Computed properties of ZrClBr2 (Ama2)

ZrClBr2 was derived from ZrIBr2 (Ama2) by replacing I by Cl.

The geometry is from r2SCAN+D3(BJ) (our DFT code, 500 eV cutoff) under symmetry constraints. Single-point runs followed with OFR2 (VASP). Values from rVV10 (our DFT code) and the hybrid HSE06+D3(BJ) (our DFT code) follow a separate relaxation.

Computing times, on virtual CPUs of a shared AMD EPYC server
Method | k-points | One run
r2SCAN+D3(BJ) (our DFT code) | 6×7×7 | 1.7 min on 1 CPU
rVV10 (our DFT code) | 6×7×7 | 64 s on 1 CPU
OFR2 (VASP) | 6×7×7 | not given
r2SCAN+rVV10 (VASP) | 6×7×7 | not given
HSE06+D3(BJ) (our DFT code) | 5×6×6 | 98 s on 4 CPUs
One run is the wall time to compute the 8-atom cell from scratch, at fixed geometry with those k-points, plus any analysis of its bands, orbitals and charges, which differs between methods.

The formation energy's elemental references include the Br2 molecule. HSE06+D3(BJ) (our DFT code): In tests on layered crystals, this functional made a layer's own lattice about 1% too small, and put the layers about 3% too close. OFR2 is an orbital-free form of r2SCAN, made for metals, which takes the density's Laplacian in place of the kinetic energy density. The density of states is a broadened average over interpolated bands, and can be 20% or more from the value at the Fermi level itself.

Property | Method and value
Formation energy (eV/atom) | r2SCAN+D3(BJ) gives −1.894, rVV10 gives −1.757, HSE06+D3(BJ) gives −1.834
Volume per atom (Å³) | r2SCAN+D3(BJ) gives 29.64, rVV10 gives 29.28, HSE06+D3(BJ) gives 28.13
Bulk modulus (GPa) | rVV10 gives 18
Density of states within 0.4 eV of E_F (states/eV per atom) | r2SCAN+D3(BJ) gives 0.54, rVV10 gives 0.70, OFR2 gives 0.67

It has no band gap in r2SCAN+D3(BJ), and the states at the Fermi level are mainly Zr d.

At 0 K, r2SCAN+D3(BJ) finds it unstable, with imaginary vibration at the zone centre (down to 295i cm⁻¹).

{"space_group": "Ama2 (No. 40)", "abc_angstrom": [6.142, 6.726, 11.478], "angles": [90, 90, 90], "sites": [["Br", "4b", 0.75, 0.1669, 0.1631], ["Br", "4b", 0.75, 0.1709, 0.4937], ["Zr", "4a", 0, 0, 0.9978], ["Cl", "4b", 0.25, 0.353, 0.342]]}